Relaxed structures: CdHgBe2S4

A uniaxial stress strained CdHgBe2S4 along [0001]. Positive strain is tensile. Indices refer to the conventional cell of the ordered crystal (P3m1). The atoms and the rest of the lattice relaxed, so that the only stress is the imposed one.

CdHgBe2S4 (P3m1), -1.5% uniaxial strain along [0001], relaxed in PBEsol:
{"group": "P3m1", "cell": {"a": 3.752, "c": 12.558}, "sites": [["Be", "1a", 0, 0, 0.9817], ["Be", "1c", "2/3", "1/3", 0.7699], ["Cd", "1a", 0, 0, 0.5251], ["Hg", "1b", "1/3", "2/3", 0.2403], ["S", "1a", 0, 0, 0.1437], ["S", "1a", 0, 0, 0.7212], ["S", "1b", "1/3", "2/3", 0.4334], ["S", "1c", "2/3", "1/3", 0.9347]]}

CdHgBe2S4 (P3m1), -0.75% uniaxial strain along [0001], relaxed in PBEsol:
{"group": "P3m1", "cell": {"a": 3.741, "c": 12.654}, "sites": [["Be", "1a", 0, 0, 0.982], ["Be", "1c", "2/3", "1/3", 0.7702], ["Cd", "1a", 0, 0, 0.5256], ["Hg", "1b", "1/3", "2/3", 0.2409], ["S", "1a", 0, 0, 0.1433], ["S", "1a", 0, 0, 0.7208], ["S", "1b", "1/3", "2/3", 0.433], ["S", "1c", "2/3", "1/3", 0.9341]]}

CdHgBe2S4 (P3m1), +0.75% uniaxial strain along [0001], relaxed in PBEsol:
{"group": "P3m1", "cell": {"a": 3.72, "c": 12.845}, "sites": [["Be", "1a", 0, 0, 0.9827], ["Be", "1c", "2/3", "1/3", 0.7706], ["Cd", "1a", 0, 0, 0.5265], ["Hg", "1b", "1/3", "2/3", 0.2422], ["S", "1a", 0, 0, 0.1426], ["S", "1a", 0, 0, 0.72], ["S", "1b", "1/3", "2/3", 0.4323], ["S", "1c", "2/3", "1/3", 0.9331]]}

CdHgBe2S4 (P3m1), +1.5% uniaxial strain along [0001], relaxed in PBEsol:
{"group": "P3m1", "cell": {"a": 3.711, "c": 12.941}, "sites": [["Be", "1a", 0, 0, 0.9829], ["Be", "1c", "2/3", "1/3", 0.7708], ["Cd", "1a", 0, 0, 0.5269], ["Hg", "1b", "1/3", "2/3", 0.2427], ["S", "1a", 0, 0, 0.1423], ["S", "1a", 0, 0, 0.7197], ["S", "1b", "1/3", "2/3", 0.4319], ["S", "1c", "2/3", "1/3", 0.9327]]}

CdHgBe2S4 (P3m1), +1.5% uniaxial strain along [0001], other dimensions held, relaxed in PBEsol:
{"group": "P3m1", "cell": {"a": 3.73, "c": 12.941}, "sites": [["Be", "1a", 0, 0, 0.9832], ["Be", "1c", "2/3", "1/3", 0.7708], ["Cd", "1a", 0, 0, 0.5263], ["Hg", "1b", "1/3", "2/3", 0.2423], ["S", "1a", 0, 0, 0.1428], ["S", "1a", 0, 0, 0.7196], ["S", "1b", "1/3", "2/3", 0.4321], ["S", "1c", "2/3", "1/3", 0.9329]]}
